Cubic Ca3BiCl3 from first principles

This crystal was built from Ca3AsCl3 (Pm-3m) by replacing As by Bi.

We optimised the atoms and lattice with plane-wave PBEsol in ABINIT, keeping the symmetry. We then ran G0W0@PBEsol (VASP) on the result. For comparison we relaxed it with the machine-learned potential PET-OMat-S+D3(BJ).

Computing times, on virtual CPUs of a shared server
Method | k-points | One run
PBEsol (ABINIT) | 5×5×5 | 4.6 min on 2 CPUs
r2SCAN (VASP) | 5×5×5 | not given
HSE06@PBE (GPAW) | 3×3×3 | not given
G0W0@PBEsol (VASP) | 2×2×2 | not given
PET-OMat-S+D3(BJ) | n/a | under 1 s on 1 CPU
One run is the wall time to compute the 7-atom cell from scratch, at fixed geometry with those k-points, plus any analysis of its bands, orbitals and charges, which differs between methods.

A machine-learned potential finds that this structure, once disturbed, distorts and gains at least 6 meV per atom. The G0W0@PBEsol gap is rough, as its k-mesh is coarse. Spin-orbit coupling is left out of the properties listed below, though the crystal holds Bi.

The crystal is cubic (Pm-3m). Its primitive cell in extended XYZ format, in Å:
7
Lattice="5.9354 0 0 0 5.9354 0 0 0 5.9354" pbc="T T T"
Cl 2.968 0 2.968
Cl 2.968 2.968 0
Cl 0 2.968 2.968
Ca 2.968 0 0
Ca 0 2.968 0
Ca 0 0 2.968
Bi 0 0 0

Property | Method and value
Band gap (eV) | PBEsol gives 1.65, G0W0@PBEsol gives 3.29
Formation energy (eV/atom) | PBEsol gives −1.835, PET-OMat-S+D3(BJ) gives −1.958
Volume per atom (Å³) | PBEsol gives 29.87, PET-OMat-S+D3(BJ) gives 30.40
Bulk modulus (GPa) | PET-OMat-S+D3(BJ) gives 32
Harmonic-mean electron mass (m_e) | PBEsol gives 0.422

In PBEsol the gap is direct; the valence edge is mainly Bi p; the conduction edge is mainly Ca d. PBE+D3 in the program GPAW has no result, as it didn't converge within the allowed steps. GLLB-SC in the program GPAW has no result, as it didn't converge within the allowed steps.

At 0 K, PBEsol in the program GPAW finds no imaginary vibration at the zone centre, though PET-OMat-S+D3(BJ) finds it unstable, with imaginary vibration in a supercell of 56 atoms (down to 32i cm⁻¹).